Crystal record: PbSn3Ge4 (Amm2)

This crystal was built from PbSi3Ge4 (Amm2; itself made from SiGe by substitution) by replacing Si by Sn.

How was it computed?
Structure relaxed by PBE in the program GPAW. Relaxed separately: the machine-learned potential SevenNet-0 and LAK (VASP).

Computing times, on virtual CPUs of a shared server
Method | k-points | One run
PBE (GPAW) | 10×6×6 | 1.9 min on 8 CPUs
LAK (VASP) | 10×6×6 | not given
SevenNet-0 | n/a | under 1 s on 1 CPU
One run is the wall time to compute the 8-atom cell from scratch, at fixed geometry with those k-points, plus any analysis of its bands, orbitals and charges, which differs between methods.

Where are the atoms?
The crystal is orthorhombic (Amm2). Its primitive cell in POSCAR format:
PbSn3Ge4
1.0
0 0 -4.4272
6.2654 4.4217 0
6.2654 -4.4217 0
Sn Ge Pb
3 4 1
Direct
0 0.4998 0.4998
0.5 0.4999 0.9999
0.5 0.9999 0.4999
0 0.3811 0.8728
0 0.8728 0.3811
0.5 0.8712 0.8712
0.5 0.3751 0.3751
0 0.0001 0.0001

Sn has 4 Ge at 2.68 to 2.71 Å.

What does the calculation predict?
Method | Formation energy (eV/atom) | Volume per atom (Å³) | Bulk modulus (GPa)
PBE | 0.081 | 30.66 | n/a
SevenNet-0 | 0.089 | 30.98 | 42
LAK | 0.084 | 31.59 | n/a

It has no band gap in PBE. The tight-binding model GFN1-xTB disagrees on the bulk modulus, giving 63 GPa.

What is known of its stability?
At 0 K, SevenNet-0 finds no imaginary vibration in a supercell of 16 atoms. In PBE it is unstable against its elements.